Relaxed structures: NaAuO2

In NaAuO2, every Na atom was replaced by K, Rb or Ag. Each began in the structure of NaAuO2, and the atoms and the lattice relaxed within its symmetry.

NaAuO2 (Cmcm), relaxed in PBEsol (GPAW):
{"group": "Cmcm", "cell": {"a": 3.583, "b": 11.274, "c": 5.931}, "sites": [["Au", "4c", 0, 0.0037, 0.25], ["Na", "4c", 0, 0.2849, 0.25], ["O", "8f", 0, 0.1225, 0.5073]]}

KAuO2 (Cmcm), relaxed in PBEsol (GPAW):
{"group": "Cmcm", "cell": {"a": 4.277, "b": 11.894, "c": 6.052}, "sites": [["Au", "4c", 0, 0.003, 0.25], ["K", "4c", 0, 0.2943, 0.25], ["O", "8f", 0, 0.1133, 0.5058]]}

RbAuO2 (Cmcm), relaxed in PBEsol (GPAW):
{"group": "Cmcm", "cell": {"a": 4.693, "b": 12.148, "c": 6.082}, "sites": [["Au", "4c", 0, 0.0027, 0.75], ["O", "8f", 0, 0.1104, 0.0052], ["Rb", "4c", 0, 0.3008, 0.75]]}

AgAuO2 (Cmcm), held on the lattice of NaAuO2, relaxed in PBEsol (GPAW):
{"group": "Cmcm", "cell": {"a": 3.583, "b": 11.274, "c": 5.931}, "sites": [["Ag", "4c", 0, 0.2916, 0.25], ["Au", "4c", 0, 0.0012, 0.25], ["O", "8f", 0, 0.1265, 0.0006]]}
